PtCo2PdNi4 (P-4m2)

PtCo2PdNi4 was modelled from FeCo2PdNi4 (P-4m2; itself made from Ni3Fe by substitution) by replacing Fe by Pt.

How was it computed?
We optimised the atoms and lattice with plane-wave PBEsol in VASP, keeping the symmetry. For comparison we relaxed it with the machine-learned potential SevenNet-l3i5.

Computing times, on virtual CPUs of a shared Intel Xeon server
Method | k-points | One run
PBEsol (VASP) | 10×10×5 | not given
r2SCAN (VASP) | 10×10×5 | not given
SevenNet-l3i5 | n/a | under 1 s on 1 CPU
PBEsol+DMFT (w2dynamics) | 14×14×6 | 22 min on 16 CPUs
One run is the wall time to compute the 8-atom cell from scratch, at fixed geometry with those k-points, plus any analysis of its bands, orbitals and charges, which differs between methods. DMFT's k-points and times are for primitive cells, which can have fewer atoms, and one run covers its bands and all the iterations of its loop.

The anisotropy is the energy with the spins across an axis, as a mean over such directions, less that with them along it. Here that axis is the crystal's main axis of symmetry. It is the spin-orbit part alone, with no dipolar or shape energy, for a perfectly ordered crystal at 0 K, from the magnetic force theorem on a finer k-mesh than the one listed (in the first method, 18×18×9). In tests on 17 metals, PBEsol gave the measured sign for 16, but came within a factor of two for only 10. Bulk PtCo2PdNi4 was computed with parallel spins. At its relaxed geometry under PBEsol, one antiparallel start ends about 75 meV per magnetic atom higher, and no other order was tried.

Where are the atoms?
Tetragonal, P-4m2 (No. 115), with a = 3.588 Å, c = 7.214 Å
Pt 1a (0, 0, 0)
Co 2g (0, 1/2, 0.250)
Ni 2g (1/2, 0, 0.250), 1d (0, 0, 1/2), 1b (1/2, 1/2, 0)
Pd 1c (1/2, 1/2, 1/2)

What does the calculation predict?
Formation energy (eV/atom): PBEsol gives −0.010, SevenNet-l3i5 gives −0.006
Spin moment per atom (μB): PBEsol gives 0.86
Volume per atom (Å³): PBEsol gives 11.61, SevenNet-l3i5 gives 12.10
Magnetocrystalline anisotropy (positive for an easy axis), in meV/atom: PBEsol gives 0.039

It has no band gap in PBEsol, and the states at the Fermi level are mainly Ni d and Co d. In GPAW, PBEsol gives a magnetocrystalline anisotropy (positive for an easy axis) of 0.013 meV/atom. Dynamical mean-field theory (PBEsol+DMFT in w2dynamics; U = 7.3 eV and J = 0.88 eV on Co d; U = 8.5 eV and J = 0.93 eV on Ni d; U = 5.1 eV and J = 0.7 eV on Pd d) describes the paramagnet at 600 K. Such results depend on U and J. The paramagnet is a metal whose quasiparticles are damped, so its mass enhancement is rough. It has a mass enhancement of 3.1 and unscreened d moments of up to 1.5 μB.

What is known of its stability?
At 0 K, SevenNet-l3i5 finds no imaginary vibration in a supercell of 32 atoms.